Crystal record: ZnAl2SnN4 (P1)

ZnAl2SnN4 was built from ZnGa2SnN4 (Pm; itself made from GaAlN2 by substitution) by replacing Ga by Al, then rearranging the Zn and Al atoms into a pattern of space group P1.

The geometry is from HSE06 (our DFT code, 420 eV cutoff). Single-point runs followed with G0W0@HSE06 (VASP). Values from r2SCAN (our DFT code) follow a separate relaxation.

Computing times, on virtual CPUs of a shared AMD EPYC server
Method | k-points | One run
HSE06 (our DFT code) | 5×5×5 | 1.8 min on 4 CPUs
r2SCAN (our DFT code) | 5×5×5 | 2.4 min on 1 CPU
r2SCAN+D3(BJ) (our DFT code) | 5×5×5 | 1.9 min on 1 CPU
G0W0@HSE06 (VASP) | 2×2×2 | not given
evGW@r2SCAN (VASP) | 2×2×2 | not given
One run is the wall time to compute the 16-atom cell from scratch, at fixed geometry with those k-points, plus any analysis of its bands, orbitals and charges, which differs between methods.

The G0W0@HSE06 gap is rough, as its basis and k-mesh aren't fully converged.

The crystal is triclinic (P1). Its primitive cell in fractional coordinates:
a, b, c = 6.129, 6.152, 6.462 Å; α, β, γ = 105.42°, 105.24°, 116.11°
N 0.773 0.8806 0.6484
N 0.2567 0.3856 0.6468
N 0.7126 0.3175 0.0074
N 0.1857 0.7817 0.9923
N 0.7879 0.9004 0.1856
N 0.2742 0.4085 0.1833
N 0.6954 0.3393 0.5118
N 0.1711 0.7972 0.4939
Al 0.5073 0.5022 0.5037
Al 0.0054 0.9921 0.501
Al 0.0681 0.5776 0.6549
Al 0.081 0.5894 0.1753
Zn 0.5793 0.083 0.6554
Zn 0.5893 0.0952 0.1823
Sn 0.5041 0.4956 0.9957
Sn 0.0029 0.9937 0.9955

Property | HSE06 | G0W0@HSE06 | r2SCAN
Band gap (eV) | 1.92 | 2.40 | 0.99
Formation energy (eV/atom) | −0.665 | n/a | −0.784
Volume per atom (Å³) | 11.84 | n/a | 11.87
Harmonic-mean electron mass (m_e) | n/a | n/a | 0.216

In HSE06 the gap is nearly direct in this ordered cell. evGW@r2SCAN tends to overestimate gaps. The self-consistent evGW@r2SCAN in the program VASP gives a band gap of 2.49 eV.

At 0 K, PBEsol in our DFT code finds no imaginary vibration at the zone centre. In HSE06 another ordering, of space group Cm, lies 19 meV/atom lower.